Cubic TiMnIrRu from first principles

TiMnIrRu was built from TiMnIrCo (F-43m) by replacing Co by Ru, then rearranging the Ti and Mn atoms into a pattern of space group P-43m.

Our DFT code relaxed the cell in r2SCAN, with our DFT code's soft PAW datasets, plane waves to 500 eV, Gaussian smearing of 0.1 eV. That geometry also served for the hybrid HSE06 (our DFT code). A copy was also relaxed with PBEsol (our DFT code).

Computing times, on virtual CPUs of a shared Intel Xeon server
Method | k-points | One run
r2SCAN (our DFT code) | 6×6×6 | 3.8 min on 2 CPUs
r2SCAN (VASP) | 6×6×6 | not given
PBEsol (our DFT code) | 6×6×6 | 3.4 min on 1 CPU
HSE06 (our DFT code) | 6×6×6 | 2.6 min on 16 CPUs
HSE03 (our DFT code) | 6×6×6 | 2.3 min on 16 CPUs
PBEsol+DMFT (w2dynamics) | 6×6×6 | not given
One run is the wall time to compute the 16-atom cell from scratch, at fixed geometry with those k-points, plus any analysis of its bands, orbitals and charges, which differs between methods. DMFT's k-points and times are for primitive cells, which can have fewer atoms, and one run covers its bands and all the iterations of its loop.

r2SCAN tends to overstate a metal's moments. The formation energy's elemental references include antiferromagnetic fcc Mn. HSE06 tends to make a metal's bands too wide and its moments too large, so a GGA is often nearer to measurement. Bulk TiMnIrRu (P-43m order) was computed with parallel spins. At its relaxed geometry under PBEsol, the lower of two antiparallel starts ends about 35 meV per magnetic atom higher, and no other order was tried.

{"space_group": "P-43m (No. 215)", "abc_angstrom": [6.113, 6.113, 6.113], "angles": [90, 90, 90], "sites": [["Ti", "3d", 0, 0, 0.5], ["Mn", "1b", 0.5, 0.5, 0.5], ["Mn", "3c", 0, 0.5, 0.5], ["Ti", "1a", 0, 0, 0], ["Ru", "4e", 0.2479, 0.2479, 0.7521], ["Ir", "4e", 0.2483, 0.2483, 0.2483]]}

At 0 K, PBEsol finds no imaginary vibration at the zone centre. In r2SCAN another ordering, of space group P42/mmc, lies 21 meV/atom lower.

Property | r2SCAN | HSE06 | PBEsol
Formation energy (eV/atom) | −0.640 | n/a | −0.406
Spin moment per atom (μB) | 1.05 | 1.08 | 1.00
Volume per atom (Å³) | 14.27 | n/a | 13.82
Bulk modulus (GPa) | n/a | n/a | 233

It has no band gap in r2SCAN. It has none in HSE06 or HSE03 either. Dynamical mean-field theory (PBEsol+DMFT in w2dynamics; U = 6 eV and J = 0.76 eV on Mn d; U = 4.7 eV and J = 0.62 eV on Ru d; U = 3.7 eV and J = 0.57 eV on Ti d) describes the paramagnet at 600 K. Such results depend on U and J. The paramagnet is a bad metal, in which d electrons of Mn scatter too strongly to form quasiparticles, so it has no mass enhancement. It has unscreened d moments of up to 3.8 μB.